Cr4Fe5 (I4/mmm)

The starting structure is a calculated one from the Alexandria database (agm003266978).

How was it computed?
Our DFT code relaxed the cell in r2SCAN, with our DFT code's soft PAW datasets, plane waves to 500 eV, Gaussian smearing of 0.1 eV. A copy was also relaxed with PBEsol (our DFT code) and the machine-learned potential PET-OMat-S.

Computing times, on virtual CPUs of a shared AMD EPYC server
Method | k-points | One run
r2SCAN (our DFT code) | 11×11×11 | 2.4 min on 2 CPUs
r2SCAN (VASP) | 11×11×11 | not given
PBEsol (our DFT code) | 11×11×11 | 2 min on 1 CPU
OFR2 (VASP) | 11×11×11 | not given
mBEEF (VASP) | 11×11×11 | not given
r2SCAN (our DFT code, second run) | 11×11×11 | 88 s on 2 CPUs
PET-OMat-S | n/a | under 1 s on 1 CPU
PBEsol+DMFT (w2dynamics) | 12×12×12 | not given
One run is the wall time to compute the 9-atom cell from scratch, at fixed geometry with those k-points, plus any analysis of its bands, orbitals and charges, which differs between methods. DMFT's k-points and times are for primitive cells, which can have fewer atoms, and one run covers its bands and all the iterations of its loop.

r2SCAN tends to overstate a metal's moments. Bulk Cr4Fe5 was computed with parallel spins. At its relaxed geometry under PBEsol, the lower of two antiparallel starts ends about 65 meV per magnetic atom higher, and no other order was tried. That test may not hold for r2SCAN, which finds much larger moments. A review of the runs doubts the formation energy and spin moment per atom from r2SCAN (our DFT code) and r2SCAN (our DFT code, second run), as the run may have ended in a false, metastable or unconverged electronic or spin state.

What does the calculation predict?
Property | Method and value
Formation energy (eV/atom) | r2SCAN gives 0.213, PBEsol gives 0.053, PET-OMat-S gives 0.068
Spin moment per atom (μB) | r2SCAN gives 1.22, PBEsol gives 1.03
Volume per atom (Å³) | r2SCAN gives 11.45, PBEsol gives 10.92, PET-OMat-S gives 11.39
Bulk modulus (GPa) | PBEsol gives 240, PET-OMat-S gives 158

It has no band gap in r2SCAN, and the states at the Fermi level are mainly Cr d and Fe d. The hybrid HSE06 in our DFT code has no result, as its electronic state failed the program's own checks. Dynamical mean-field theory (PBEsol+DMFT in w2dynamics; U = 4.5 eV and J = 0.7 eV on Cr d; U = 6.6 eV and J = 0.82 eV on Fe d) describes the paramagnet at 600 K. Such results depend on U and J. The paramagnet is a metal whose carriers scatter off the localised d electrons of Fe, so no mass enhancement is given. It has unscreened d moments of up to 1.8 μB.

What is known of its stability?
At 0 K, PBEsol finds no imaginary vibration at the zone centre. In r2SCAN it is unstable against its elements.

Where are the atoms?
The crystal is tetragonal (I4/mmm). Its primitive cell in extended XYZ format, in Å:
9
Lattice="0 0 2.8673 4.2399 4.2399 -1.4337 -4.2399 4.2399 -1.4337" pbc="T T T"
Cr -1.364 4.24 -1.434
Cr 1.364 4.24 -1.434
Cr 0 2.876 0
Cr 0 5.604 0
Fe 0 0 0
Fe 2.828 2.828 0
Fe 1.412 1.412 1.434
Fe -2.828 2.828 0
Fe -1.412 1.412 1.434